Relaxed structures: CsPbTlCl6

In CsPbTlCl6, every Pb atom was replaced by Ge, Sr or Sn. Each began in the structure of CsPbTlCl6, and the atoms and the lattice relaxed within its symmetry.

CsGeTlCl6 (P312), unstable to distortion according to a learned potential, relaxed in PBEsol:
{"group": "P312", "cell": {"a": 6.862, "c": 7.6}, "sites": [["Cl", "6l", 0.0063, 0.3783, 0.3017], ["Cs", "1a", 0, 0, 0], ["Ge", "1f", "2/3", "1/3", 0.5], ["Tl", "1d", "1/3", "2/3", 0.5]]}

CsGeTlCl6 (P312), unstable to distortion according to a learned potential, relaxed in r2SCAN+SOC:
{"group": "P312", "cell": {"a": 6.886, "c": 7.771}, "sites": [["Cl", "6l", 0.008, 0.3766, 0.3056], ["Cs", "1a", 0, 0, 0], ["Ge", "1f", "2/3", "1/3", 0.5], ["Tl", "1d", "1/3", "2/3", 0.5]]}

CsSrTlCl6 (P312), relaxed in PBEsol:
{"group": "P312", "cell": {"a": 7.183, "c": 7.444}, "sites": [["Cl", "6l", 0.028, 0.3854, 0.2948], ["Cs", "1a", 0, 0, 0], ["Sr", "1f", "2/3", "1/3", 0.5], ["Tl", "1d", "1/3", "2/3", 0.5]]}

CsSrTlCl6 (P312), relaxed in r2SCAN+SOC:
{"group": "P312", "cell": {"a": 7.231, "c": 7.571}, "sites": [["Cl", "6l", 0.0298, 0.3851, 0.2979], ["Cs", "1a", 0, 0, 0], ["Sr", "1f", "2/3", "1/3", 0.5], ["Tl", "1d", "1/3", "2/3", 0.5]]}

CsSnTlCl6 (P312), relaxed in PBEsol:
{"group": "P312", "cell": {"a": 7.158, "c": 7.403}, "sites": [["Cl", "6l", 0.0234, 0.3863, 0.2951], ["Cs", "1a", 0, 0, 0], ["Sn", "1f", "2/3", "1/3", 0.5], ["Tl", "1d", "1/3", "2/3", 0.5]]}

CsSnTlCl6 (P312), relaxed in r2SCAN+SOC:
{"group": "P312", "cell": {"a": 7.189, "c": 7.557}, "sites": [["Cl", "6l", 0.0252, 0.3854, 0.2986], ["Cs", "1a", 0, 0, 0], ["Sn", "1f", "2/3", "1/3", 0.5], ["Tl", "1d", "1/3", "2/3", 0.5]]}
